Relaxed structures from a DFT study of Nb on Y's site in Y2O3 (Ia-3)

They can include metastable forms and reference structures, such as a clean host or a free molecule. Learned potentials proposed many of the starting structures, and made any amorphous part.

A periodic cell (NbO48Y31, charge -1, net moment 3 μB), relaxed in DD-RSH-CAM:
80
Lattice="0 0 -10.6087 0 10.6087 0 10.6087 0 0" pbc="T T T"
O 3.822 1.385 -9.566
O 6.784 3.923 -9.564
O 1.482 6.677 -9.568
O 9.091 9.204 -9.508
O 9.507 1.513 -9.212
O 1.043 3.823 -9.226
O 6.349 6.79 -9.228
O 4.267 9.132 -9.223
O 6.676 1.043 -9.129
O 3.919 4.257 -9.126
O 9.221 6.339 -9.136
O 1.399 9.508 -9.097
Y 5.303 2.649 -8.318
Y 10.603 7.979 -8.327
Y 2.982 0 -7.982
Y 8.325 0.003 -7.984
Y 2.293 5.304 -7.963
Y 7.604 5.303 -7.967
Y 10.606 2.629 -7.628
Y 5.305 7.963 -7.607
O 1.384 1.045 -6.788
O 9.224 4.255 -6.795
O 3.92 6.35 -6.793
O 6.686 9.561 -6.787
O 4.257 1.484 -6.691
O 6.35 3.818 -6.689
O 1.047 6.785 -6.688
O 9.568 9.127 -6.678
O 1.483 3.92 -6.354
O 6.788 6.686 -6.353
O 3.814 9.225 -6.357
O 9.13 1.388 -6.343
Y 10.607 0 -5.306
Y 2.648 2.294 -5.308
Y 7.963 3.003 -5.303
Y 5.301 5.302 -5.309
Y 10.607 5.306 -5.307
Y 2.644 7.605 -5.306
Y 7.96 8.315 -5.308
Y 5.303 10.606 -5.306
O 6.788 1.383 -4.261
O 3.817 3.921 -4.26
O 9.12 6.689 -4.257
O 1.474 9.223 -4.272
O 1.043 1.483 -3.935
O 9.562 3.826 -3.924
O 4.257 6.788 -3.925
O 6.352 9.121 -3.921
O 3.922 1.048 -3.827
O 6.685 4.258 -3.824
O 1.383 6.35 -3.821
O 9.223 9.562 -3.826
Y 5.304 2.645 -3.005
Y 0.004 7.977 -2.983
Y 7.628 0.004 -2.634
Y 3.004 5.307 -2.647
Y 8.313 5.301 -2.649
Y 2.283 10.605 -2.632
Y 0 2.626 -2.286
Y 5.3 7.961 -2.296
O 9.204 1.102 -1.518
O 1.386 4.267 -1.479
O 6.688 6.354 -1.49
O 3.932 9.569 -1.483
O 6.338 1.474 -1.389
O 4.253 3.815 -1.386
O 9.562 6.784 -1.387
O 1.102 9.093 -1.407
O 1.512 1.4 -1.103
O 9.128 3.933 -1.042
O 3.823 6.687 -1.048
O 6.783 9.224 -1.048
Y 5.303 0 -0.003
Y 7.978 2.285 -0.007
Y 2.628 2.983 -0.003
Y 5.304 5.304 -0.004
Y 10.607 5.305 -0.002
Y 7.977 7.627 0.001
Y 2.626 8.326 0
Nb 10.607 10.607 -0.003

A periodic cell (NbO48Y31, charge -2, net moment 4 μB), relaxed in DD-RSH-CAM:
80
Lattice="0 0 -10.6087 0 10.6087 0 10.6087 0 0" pbc="T T T"
Y 7.979 2.274 -10.602
Nb 0.043 0.034 -10.547
O 3.827 1.384 -9.583
O 6.777 3.922 -9.557
O 1.479 6.668 -9.58
O 9.118 9.213 -9.518
O 9.497 1.518 -9.201
O 1.042 3.832 -9.235
O 6.35 6.789 -9.227
O 4.271 9.135 -9.235
O 6.667 1.037 -9.134
O 3.914 4.256 -9.129
O 9.219 6.336 -9.129
O 1.416 9.472 -9.075
Y 5.301 2.646 -8.315
Y 10.602 7.981 -8.316
Y 2.957 0.008 -7.988
Y 2.296 5.305 -7.97
Y 8.321 10.606 -7.985
Y 7.608 5.281 -7.945
Y 10.607 2.622 -7.646
Y 5.299 7.963 -7.615
O 1.369 1.056 -6.769
O 9.235 4.253 -6.784
O 3.924 6.348 -6.791
O 6.672 9.552 -6.799
O 4.237 1.48 -6.708
O 6.338 3.815 -6.689
O 1.06 6.798 -6.697
O 9.545 9.132 -6.669
O 9.117 1.387 -6.416
O 1.497 3.928 -6.367
O 6.788 6.679 -6.355
O 3.8 9.219 -6.37
Y 2.646 2.295 -5.311
Y 0 5.318 -5.315
Y 5.322 5.292 -5.306
Y 2.642 7.62 -5.306
Y 7.958 8.306 -5.306
Y 5.283 10.603 -5.312
Y 10.534 0.076 -5.233
Y 8.031 2.942 -5.226
O 6.681 1.391 -4.318
O 3.824 3.928 -4.262
O 9.124 6.695 -4.268
O 1.466 9.232 -4.248
O 1.11 1.494 -3.931
O 9.615 3.927 -3.919
O 4.267 6.797 -3.927
O 6.354 9.135 -3.934
O 3.911 1.038 -3.829
O 6.7 4.251 -3.808
O 1.394 6.365 -3.825
O 9.217 9.49 -3.807
Y 5.293 2.64 -3.019
Y 0.006 7.975 -2.981
Y 7.688 0.084 -2.699
Y 8.324 5.31 -2.658
Y 2.288 -0.001 -2.631
Y 2.997 5.303 -2.646
Y 10.525 2.554 -2.34
Y 5.326 7.977 -2.303
O 1.381 4.277 -1.485
O 6.689 6.358 -1.483
O 3.937 9.562 -1.489
O 9.234 1.014 -1.367
O 6.356 1.491 -1.408
O 4.251 3.821 -1.387
O 9.562 6.78 -1.382
O 1.089 9.106 -1.377
O 1.497 1.398 -1.12
O 9.107 3.912 -1.056
O 3.827 6.688 -1.051
O 6.794 9.227 -1.042
Y 2.602 2.968 -0.025
Y 0 5.287 -0.018
Y 5.301 5.301 -0.004
Y 7.977 7.631 -0.002
Y 2.629 8.32 0
Y 5.317 10.607 -0.018

A periodic cell (NbO48Y31, charge -2, net moment 2 μB), relaxed in DD-RSH-CAM:
80
Lattice="0 0 -10.6087 0 10.6087 0 10.6087 0 0" pbc="T T T"
Y 7.979 7.63 -10.606
Y 2.641 8.325 -10.604
Nb 0.104 0.091 -10.514
Y 2.542 2.904 -10.487
O 3.963 1.397 -9.645
O 6.79 3.924 -9.569
O 1.489 6.695 -9.576
O 9.131 9.227 -9.522
O 9.475 1.523 -9.21
O 0.974 3.951 -9.208
O 6.349 6.8 -9.228
O 4.268 9.15 -9.234
O 6.708 1.029 -9.129
O 3.908 4.251 -9.107
O 9.213 6.362 -9.139
O 1.41 9.463 -9.083
Y 5.324 2.645 -8.331
Y 0 7.974 -8.32
Y 2.918 0.117 -8.075
Y 8.339 0 -7.978
Y 2.288 5.312 -7.96
Y 7.618 5.3 -7.964
Y 0.13 2.53 -7.701
Y 5.281 7.982 -7.608
O 9.228 4.276 -6.79
O 3.926 6.349 -6.784
O 6.694 9.556 -6.794
O 1.41 0.962 -6.656
O 4.265 1.498 -6.71
O 6.363 3.82 -6.693
O 1.049 6.777 -6.682
O 9.564 9.107 -6.667
O 9.162 1.371 -6.351
O 1.51 3.895 -6.355
O 6.788 6.688 -6.353
O 3.828 9.215 -6.33
Y 2.658 2.275 -5.294
Y 7.996 2.998 -5.335
Y 0.008 5.274 -5.322
Y 5.31 5.297 -5.308
Y 2.655 7.605 -5.306
Y 7.96 8.302 -5.303
Y -0.001 10.596 -5.277
Y 5.295 10.603 -5.331
O 6.812 1.378 -4.27
O 3.833 3.913 -4.256
O 9.134 6.679 -4.264
O 1.48 9.2 -4.245
O 1.041 1.477 -3.911
O 9.57 3.811 -3.923
O 4.266 6.775 -3.917
O 6.354 9.121 -3.927
O 3.937 1.037 -3.828
O 6.702 4.253 -3.831
O 1.392 6.335 -3.806
O 9.224 9.537 -3.804
Y 5.312 2.643 -3
Y 0.015 7.966 -2.976
Y 8.316 5.302 -2.659
Y 7.642 0.001 -2.639
Y 3.012 5.269 -2.622
Y 2.298 10.595 -2.634
Y 0.014 2.628 -2.28
Y 5.315 7.947 -2.303
O 9.24 1.084 -1.488
O 1.385 4.255 -1.456
O 6.692 6.341 -1.485
O 3.95 9.552 -1.498
O 6.373 1.467 -1.405
O 4.288 3.814 -1.39
O 9.55 6.802 -1.395
O 1.098 9.118 -1.379
O 1.536 1.396 -1.143
O 9.121 3.939 -1.054
O 6.814 9.211 -1.069
O 3.824 6.682 -1.049
Y 7.986 2.286 -0.011
Y 0.001 5.33 -0.011
Y 5.286 5.284 -0.003
Y 5.342 10.595 -0.01
